Relaxed structures: Ti5Ta5Si6

One point defect at a time was put into Ti5Ta5Si6: Ti vacancy (8-fold site); Ta vacancy (next to 5 Si, 6 Ta and 4 Ti); Ta vacancy (next to 5 Si, 4 Ta and 6 Ti). The perfect cell has 32 atoms. Its lattice was held, and the atoms relaxed.

Ti5Ta5Si6 (Amm2), relaxed in r2SCAN:
{"group": "Amm2", "cell": {"a": 5.065, "b": 13.165, "c": 7.367}, "sites": [["Si", "2a", 0, 0, 0.6294], ["Si", "2b", 0.5, 0, 0.8253], ["Si", "4d", 0, 0.1963, 0.0306], ["Si", "4e", 0.5, 0.2014, 0.4283], ["Ta", "2b", 0.5, 0, 0.4427], ["Ta", "4d", 0, 0.128, 0.3584], ["Ta", "4e", 0.5, 0.1227, 0.1062], ["Ti", "2a", 0, 0, 0.9977], ["Ti", "8f", 0.2487, 0.166, 0.7271]]}

Ti5Ta5Si6 (Amm2), relaxed in PBEsol:
{"group": "Amm2", "cell": {"a": 5.033, "b": 13.097, "c": 7.336}, "sites": [["Si", "2a", 0, 0, 0.6312], ["Si", "2b", 0.5, 0, 0.8246], ["Si", "4d", 0, 0.1964, 0.0302], ["Si", "4e", 0.5, 0.2014, 0.4281], ["Ta", "2b", 0.5, 0, 0.4426], ["Ta", "4d", 0, 0.1273, 0.3581], ["Ta", "4e", 0.5, 0.1226, 0.1058], ["Ti", "2a", 0, 0, 0.9997], ["Ti", "8f", 0.2487, 0.1661, 0.727]]}

A neutral Ti vacancy (8-fold site) in Ti5Ta5Si6 (Amm2), 32-atom cell, relaxed in r2SCAN:
31
Lattice="0 0 -7.3668 -5.0647 6.5823 -3.6834 5.0647 6.5823 -3.6834" pbc="T T T"
Ta 0.087 11.52 -12.095
Ti 0.05 6.576 -11.007
Si -0.129 9.17 -10.859
Ta -2.637 8.192 -10.259
Ta 2.438 8.22 -10.29
Ti 1.266 10.977 -9.405
Ti -1.264 10.966 -9.346
Ta 0.077 4.904 -8.407
Ta -0.053 8.262 -8.429
Si -2.47 3.941 -7.913
Si 2.675 3.904 -7.929
Si -2.568 9.219 -7.884
Si 2.456 9.209 -7.887
Ta -2.574 6.58 -7.766
Ta 2.519 6.562 -7.752
Ti 0.002 13.15 -7.395
Si -0.07 2.573 -7.157
Si 0.05 10.569 -7.134
Si -0.062 6.614 -6.407
Ti -1.265 4.417 -5.656
Ti 1.255 4.389 -5.748
Ti 1.142 8.766 -5.67
Si -2.481 6.605 -4.967
Si 2.535 6.595 -4.977
Ta -0.066 1.674 -4.731
Si 0.083 3.983 -3.451
Ta -2.45 4.969 -2.927
Ta 2.6 4.963 -2.921
Si -0.01 0.015 -2.712
Ti -1.26 2.195 -2.048
Ti 1.383 2.183 -1.963

A neutral Ti vacancy (8-fold site) in Ti5Ta5Si6 (Amm2), 32-atom cell, relaxed in PBEsol:
31
Lattice="0 0 -7.3362 -5.0335 6.5487 -3.6681 5.0335 6.5487 -3.6681" pbc="T T T"
Ta 0.082 11.468 -12.05
Ti 0.053 6.542 -10.96
Si -0.122 9.125 -10.819
Ta -2.615 8.151 -10.213
Ta 2.426 8.174 -10.249
Ti 1.258 10.923 -9.36
Ti -1.256 10.91 -9.312
Ta 0.071 4.883 -8.37
Ta -0.048 8.212 -8.4
Si -2.464 3.919 -7.882
Si 2.652 3.883 -7.899
Si 2.448 9.159 -7.857
Si -2.537 9.177 -7.843
Ta -2.561 6.546 -7.734
Ta 2.493 6.527 -7.714
Si -0.063 2.556 -7.129
Si 0.029 10.509 -7.104
Si -0.069 6.583 -6.368
Ti 1.248 4.368 -5.722
Ti 1.138 8.722 -5.652
Ti -1.256 4.39 -5.636
Si -2.452 6.576 -4.952
Si 2.52 6.563 -4.963
Ta -0.059 1.661 -4.712
Ti -5.021 6.531 -3.695
Si 0.079 3.964 -3.437
Ta -2.442 4.942 -2.917
Ta 2.579 4.952 -2.907
Si -0.011 0.015 -2.693
Ti -1.252 2.185 -2.037
Ti 1.37 2.169 -1.958

A neutral Ta vacancy (next to 5 Si, 6 Ta and 4 Ti) in Ti5Ta5Si6 (Amm2), 32-atom cell, relaxed in r2SCAN:
{"group": "Imm2", "cell": {"a": 10.129, "b": 13.165, "c": 7.367}, "sites": [["Si", "2a", 0, 0, 0.4262], ["Si", "2b", 0, 0.5, 0.9227], ["Si", "4c", 0.2495, 0, 0.6209], ["Si", "4d", 0, 0.1904, 0.8215], ["Si", "4d", 0, 0.2984, 0.321], ["Si", "8e", 0.2471, 0.1968, 0.2197], ["Ta", "2b", 0, 0.5, 0.2954], ["Ta", "4d", 0, 0.1218, 0.1472], ["Ta", "4d", 0, 0.3714, 0.6488], ["Ta", "8e", 0.2474, 0.3747, 0.3944], ["Ti", "4c", 0.2475, 0.5, 0.756], ["Ti", "8e", 0.1244, 0.3334, 0.0192], ["Ti", "8e", 0.1268, 0.1663, 0.521]]}

A neutral Ta vacancy (next to 5 Si, 6 Ta and 4 Ti) in Ti5Ta5Si6 (Amm2), 32-atom cell, relaxed in PBEsol:
{"group": "Imm2", "cell": {"a": 10.067, "b": 13.097, "c": 7.336}, "sites": [["Si", "2a", 0, 0, 0.4308], ["Si", "2b", 0, 0.5, 0.9231], ["Si", "4c", 0.2485, 0, 0.6192], ["Si", "4d", 0, 0.19, 0.8215], ["Si", "4d", 0, 0.2983, 0.3206], ["Si", "8e", 0.2473, 0.1968, 0.2197], ["Ta", "2b", 0, 0.5, 0.2951], ["Ta", "4d", 0, 0.1201, 0.1473], ["Ta", "4d", 0, 0.3714, 0.6487], ["Ta", "8e", 0.247, 0.3752, 0.3945], ["Ti", "4c", 0.2478, 0.5, 0.7562], ["Ti", "8e", 0.1243, 0.3332, 0.0191], ["Ti", "8e", 0.1268, 0.1668, 0.5209]]}

A neutral Ta vacancy (next to 5 Si, 4 Ta and 6 Ti) in Ti5Ta5Si6 (Amm2), 32-atom cell, relaxed in r2SCAN:
31
Lattice="0 0 -7.3668 -5.0647 6.5823 -3.6834 5.0647 6.5823 -3.6834" pbc="T T T"
Ta -0.028 11.518 -12.11
Si -0.018 9.168 -10.825
Ta -2.532 8.205 -10.277
Ti -1.274 11.014 -9.369
Ti 1.248 10.965 -9.379
Ta 0.028 4.936 -8.426
Ta -0.073 8.239 -8.426
Si 2.532 9.11 -8.051
Si 2.532 3.909 -7.872
Si -2.532 3.968 -7.916
Si -2.532 9.254 -7.903
Ta -2.532 6.619 -7.731
Ta 2.532 6.521 -7.573
Si 0.018 2.586 -7.141
Si -0.022 10.579 -7.143
Si -5.032 6.584 -6.401
Si -0.033 6.584 -6.401
Ti -1.248 4.383 -5.696
Ti 1.274 4.432 -5.685
Ti -1.263 8.781 -5.701
Ti 1.263 8.797 -5.735
Si -2.532 6.583 -4.971
Si 2.532 6.66 -4.858
Ta 0.073 1.656 -4.742
Ti -5.021 6.585 -3.714
Ti -0.044 6.585 -3.714
Si 0.022 3.997 -3.46
Ta -2.532 4.873 -2.981
Ta 2.532 4.933 -2.882
Ti -1.263 2.215 -2.051
Ti 1.263 2.199 -2.018

A neutral Ta vacancy (next to 5 Si, 4 Ta and 6 Ti) in Ti5Ta5Si6 (Amm2), 32-atom cell, relaxed in PBEsol:
31
Lattice="0 0 -7.3362 -5.0335 6.5487 -3.6681 5.0335 6.5487 -3.6681" pbc="T T T"
Ta -0.024 11.459 -12.058
Si 0.012 9.121 -10.782
Ta -2.517 8.166 -10.233
Ti 1.24 10.922 -9.335
Ti -1.266 10.956 -9.332
Ta 0.024 4.91 -8.39
Ta -0.07 8.191 -8.39
Si 2.517 9.067 -8.035
Si -2.517 3.92 -7.869
Si -2.517 9.205 -7.866
Si 2.517 3.889 -7.841
Ta -2.517 6.574 -7.702
Ta 2.517 6.49 -7.556
Si -0.012 2.572 -7.114
Si -0.024 10.528 -7.116
Si -5.008 6.552 -6.367
Si -0.026 6.552 -6.367
Ti -1.24 4.373 -5.667
Ti 1.266 4.408 -5.664
Ti -1.253 8.735 -5.672
Ti 1.257 8.752 -5.727
Si -2.517 6.552 -4.946
Si 2.517 6.631 -4.842
Ta 0.07 1.643 -4.722
Ti -4.989 6.551 -3.693
Ti -0.045 6.551 -3.693
Si 0.024 3.979 -3.448
Ta -2.517 4.848 -2.958
Ta 2.517 4.919 -2.868
Ti -1.257 2.203 -2.059
Ti 1.253 2.187 -2.004
